Relaxed structures: Li2CaI4

In Li2CaI4, every Ca atom was replaced by Mg, Sr, Cd or Ba. Each began in the structure of Li2CaI4, and the atoms and the lattice relaxed within its symmetry.

Li2CaI4 (C2/m), relaxed in LC-ωPBE (our DFT code):
{"group": "C2/m", "cell": {"a": 14.763, "b": 4.593, "c": 7.717, "beta": 103.15}, "sites": [["Ca", "2a", 0, 0, 0], ["I", "4i", 0.1214, 0.5, 0.899], ["I", "4i", 0.1302, 0, 0.3898], ["Li", "4i", 0.1773, 0.5, 0.5877]]}

Li2MgI4 (C2/m), relaxed in PBEsol (our DFT code):
{"group": "C2/m", "cell": {"a": 14.168, "b": 4.302, "c": 7.581, "beta": 104.41}, "sites": [["I", "4i", 0.1208, 0.5, 0.918], ["I", "4i", 0.1223, 0, 0.3785], ["Li", "4i", 0.1779, 0.5, 0.6008], ["Mg", "2a", 0, 0, 0]]}

Li2MgI4 (C2/m), relaxed in r2SCAN (our DFT code):
{"group": "C2/m", "cell": {"a": 14.444, "b": 4.355, "c": 7.673, "beta": 103.85}, "sites": [["I", "4i", 0.1165, 0.5, 0.9085], ["I", "4i", 0.1251, 0, 0.3735], ["Li", "4i", 0.1754, 0.5, 0.5941], ["Mg", "2a", 0, 0, 0]]}

Li2MgI4 (C2/m), relaxed in LC-ωPBE (our DFT code):
{"group": "C2/m", "cell": {"a": 14.326, "b": 4.304, "c": 7.608, "beta": 103.92}, "sites": [["I", "4i", 0.1158, 0.5, 0.9074], ["I", "4i", 0.1257, 0, 0.3722], ["Li", "4i", 0.1751, 0.5, 0.594], ["Mg", "2a", 0, 0, 0]]}

Li2SrI4 (C2/m), relaxed in PBEsol (our DFT code):
{"group": "C2/m", "cell": {"a": 14.822, "b": 4.742, "c": 7.691, "beta": 102.98}, "sites": [["I", "4i", 0.1293, 0.5, 0.9068], ["I", "4i", 0.13, 0, 0.407], ["Li", "4i", 0.1811, 0.5, 0.5908], ["Sr", "2a", 0, 0, 0]]}

Li2SrI4 (C2/m), relaxed in WC (GPAW):
{"group": "C2/m", "cell": {"a": 15.018, "b": 4.772, "c": 7.613, "beta": 104.12}, "sites": [["I", "4i", 0.1298, 0, 0.4158], ["I", "4i", 0.1302, 0.5, 0.919], ["Li", "4i", 0.1854, 0.5, 0.602], ["Sr", "2a", 0, 0, 0]]}

Li2SrI4 (C2/m), relaxed in LC-ωPBE (our DFT code):
{"group": "C2/m", "cell": {"a": 15.017, "b": 4.785, "c": 7.786, "beta": 102.46}, "sites": [["I", "4i", 0.125, 0.5, 0.8939], ["I", "4i", 0.1333, 0, 0.4011], ["Li", "4i", 0.1785, 0.5, 0.5829], ["Sr", "2a", 0, 0, 0]]}

Li2CdI4 (C2/m), relaxed in PBEsol (our DFT code):
{"group": "C2/m", "cell": {"a": 14.15, "b": 4.361, "c": 7.634, "beta": 103.61}, "sites": [["Cd", "2a", 0, 0, 0], ["I", "4i", 0.1229, 0, 0.3847], ["I", "4i", 0.1247, 0.5, 0.9208], ["Li", "4i", 0.178, 0.5, 0.5984]]}

Li2CdI4 (C2/m), relaxed in r2SCAN (our DFT code):
{"group": "C2/m", "cell": {"a": 14.462, "b": 4.417, "c": 7.75, "beta": 102.93}, "sites": [["Cd", "2a", 0, 0, 0], ["I", "4i", 0.1204, 0.5, 0.9096], ["I", "4i", 0.1259, 0, 0.3798], ["Li", "4i", 0.1756, 0.5, 0.5911]]}

Li2CdI4 (C2/m), relaxed in WC (GPAW):
{"group": "C2/m", "cell": {"a": 14.171, "b": 4.367, "c": 7.659, "beta": 104.16}, "sites": [["Cd", "2a", 0, 0, 0], ["I", "4i", 0.1217, 0, 0.3853], ["I", "4i", 0.1254, 0.5, 0.9248], ["Li", "4i", 0.1787, 0.5, 0.6019]]}

Li2CdI4 (C2/m), relaxed in LC-ωPBE (our DFT code):
{"group": "C2/m", "cell": {"a": 14.343, "b": 4.355, "c": 7.679, "beta": 102.89}, "sites": [["Cd", "2a", 0, 0, 0], ["I", "4i", 0.1185, 0.5, 0.9077], ["I", "4i", 0.1266, 0, 0.3775], ["Li", "4i", 0.1751, 0.5, 0.5907]]}

Li2BaI4 (C2/m), relaxed in PBEsol (our DFT code) (doubtful: two programs disagree under PBEsol):
{"group": "C2/m", "cell": {"a": 15.311, "b": 5.012, "c": 7.421, "beta": 102.28}, "sites": [["Ba", "2a", 0, 0, 0], ["I", "4i", 0.1349, 0, 0.4369], ["I", "4i", 0.1363, 0.5, 0.9271], ["Li", "4i", 0.1877, 0.5, 0.5992]]}

Li2BaI4 (C2/m), relaxed in r2SCAN (our DFT code) (doubtful: two programs disagree under PBEsol):
{"group": "C2/m", "cell": {"a": 15.337, "b": 5.02, "c": 7.909, "beta": 101.84}, "sites": [["Ba", "2a", 0, 0, 0], ["I", "4i", 0.1307, 0.5, 0.8931], ["I", "4i", 0.1351, 0, 0.4153], ["Li", "4i", 0.1807, 0.5, 0.5811]]}

Li2BaI4 (C2/m), relaxed in LC-ωPBE (our DFT code):
{"group": "C2/m", "cell": {"a": 15.26, "b": 5.014, "c": 7.857, "beta": 101.58}, "sites": [["Ba", "2a", 0, 0, 0], ["I", "4i", 0.1292, 0.5, 0.889], ["I", "4i", 0.1366, 0, 0.415], ["Li", "4i", 0.18, 0.5, 0.578]]}

Li2SrI4 (C2/m), held on the lattice of Li2CaI4, relaxed in HSE06 (our DFT code):
{"group": "C2/m", "cell": {"a": 14.978, "b": 4.623, "c": 7.772, "beta": 103.09}, "sites": [["I", "4i", 0.1304, 0.5, 0.9021], ["I", "4i", 0.1304, 0, 0.4044], ["Li", "4i", 0.1828, 0.5, 0.5923], ["Sr", "2a", 0, 0, 0]]}

Li2SrI4 (C2/m), held on the lattice of Li2CaI4, relaxed in PBEsol (our DFT code):
{"group": "C2/m", "cell": {"a": 14.56, "b": 4.543, "c": 7.665, "beta": 103.6}, "sites": [["I", "4i", 0.1254, 0, 0.4111], ["I", "4i", 0.1354, 0.5, 0.9133], ["Li", "4i", 0.1865, 0.5, 0.5998], ["Sr", "2a", 0, 0, 0]]}

Li2SrI4 (C2/m), held on the lattice of Li2CaI4, relaxed in r2SCAN (our DFT code):
{"group": "C2/m", "cell": {"a": 14.849, "b": 4.609, "c": 7.768, "beta": 103.37}, "sites": [["I", "4i", 0.1278, 0, 0.4067], ["I", "4i", 0.1324, 0.5, 0.9055], ["Li", "4i", 0.1841, 0.5, 0.5949], ["Sr", "2a", 0, 0, 0]]}

Li2SrI4 (C2/m), held on the lattice of Li2CaI4, relaxed in WC (GPAW):
{"group": "C2/m", "cell": {"a": 14.837, "b": 4.569, "c": 7.536, "beta": 106.33}, "sites": [["I", "4i", 0.125, 0, 0.4314], ["I", "4i", 0.1379, 0.5, 0.939], ["Li", "4i", 0.1978, 0.5, 0.6269], ["Sr", "2a", 0, 0, 0]]}

Li2SrI4 (C2/m), held on the lattice of Li2CaI4, relaxed in LC-ωPBE (our DFT code):
{"group": "C2/m", "cell": {"a": 14.769, "b": 4.592, "c": 7.713, "beta": 103.17}, "sites": [["I", "4i", 0.1288, 0, 0.4074], ["I", "4i", 0.1325, 0.5, 0.9052], ["Li", "4i", 0.1838, 0.5, 0.5941], ["Sr", "2a", 0, 0, 0]]}
